Crystal record: CuMnP2O7 (P21)

The starting structure is that of LiCrP2O7 (P21), with Cr replaced by Mn, and Li replaced by Cu.

Method
VASP relaxed the atoms and the lattice in PBE+U, with PBE PAW potentials (O, P, Mn_pv, Cu), a 520 eV cutoff, Gaussian smearing of 0.05 eV, U = 3.9 eV on Mn d and 5×3×4 k-points along the computed cell's own vectors. r2SCAN was run once at that geometry, with no U, from the same starting spins. The spins are collinear and spin–orbit coupling is left out, so no moment has an orbital part. An atom's moment is the part within a sphere round it, so the atoms' moments needn't add up to the cell's. In a test, such moments on V to Ni lay typically 0.2 to 0.4 μB from measured ordered moments. In a test, a search of spin orders like the one below ended with antiparallel spins for three in four known antiferromagnets, and with parallel ones for seven in eight ferromagnets.

Computing times, on virtual CPUs of a shared Intel Xeon server
Method | k-points | Work | Runs | Total CPU time
PBE+U (VASP) | 5×3×4 | 1 cell of 22 atoms, relaxed | 12 | 5 h
r2SCAN (VASP) | 5×3×4 | 1 cell of 22 atoms, fixed geometry | 1 | 70 min
A total includes any relaxation, mostly from another method's geometry, and further runs for band edges, spin states, other properties or references, whose cells and meshes can differ.

The PBE+U formation energy is against the pure elements, each relaxed by the same method but with no U on Mn. It includes the fitted corrections of Wang et al. (2021) that the Materials Project uses: −0.687 eV for each O and −1.668 eV for each Mn. In a test on known compounds, such values lay typically 0.05 eV per atom from measured enthalpies, and over 0.18 in one case of ten. It doesn't show whether the crystal is stable against other compounds.

Structure
The crystal is monoclinic (P21). Its 22-atom cell in extended XYZ format, in Å:
22
Lattice="5.0632 0 -0.012 0 8.685 0 -2.3216 0 6.5784" pbc="T T T"
O 2.357 0.685 1.805
O 0.384 5.027 4.761
O 0.855 0.648 5.949
O 1.887 4.991 0.617
O 0.68 2.778 3.494
O 2.062 7.121 3.072
O -0.216 4.749 2.37
O 2.958 0.406 4.196
O 3.403 3.643 4.163
O -0.661 7.986 2.403
O 1.609 3.643 6.496
O 1.132 7.986 0.07
O 1.707 6.213 6.481
O 1.035 1.87 0.085
P 1.921 0.612 0.247
P 0.82 4.954 6.32
P 3.015 8.315 2.841
P -0.273 3.972 3.725
Mn 0.609 6.549 1.586
Mn 2.132 2.206 4.981
Cu 2.182 7.695 5.325
Cu 0.56 3.352 1.241

Spin moments in μB, in the same order of atoms:
PBE+U: 0.00 0.00 −0.02 −0.02 −0.06 −0.06 −0.08 −0.08 0.00 0.00 −0.03 −0.03 −0.03 −0.03 0.01 0.01 0.02 0.02 4.60 4.60 −0.56 −0.56
r2SCAN: 0.00 0.00 −0.01 −0.01 −0.03 −0.03 −0.06 −0.06 0.02 0.02 −0.01 −0.01 −0.02 −0.02 0.01 0.01 0.02 0.02 4.50 4.50 −0.60 −0.60

Results
Property | Method and value
Net spin moment of the 22-atom cell | PBE+U gives 8.00 μB, r2SCAN gives 8.00 μB
Formation energy | PBE+U gives −2.303 eV/atom
Volume | PBE+U gives 13.14 Å³ per atom

In PBE+U the state given has antiparallel spins that don't cancel, and a gap at the computed k-points. Its spins started with sizes of 5 μB on Mn and 1 μB on Cu. The crystal was first relaxed from a start with parallel spins, and two other patterns of signs were then tried at that geometry. The lower lay 42 meV per atom of Cu or Mn below the first state, so it was relaxed in its turn and is the one given. The first had parallel spins, with a net moment of 11.99 μB for this cell. An order that wasn't tried may lie lower. The relaxation kept the symmetry of the atoms and their starting spins. Any distortions of under 0.02 Å were then averaged out.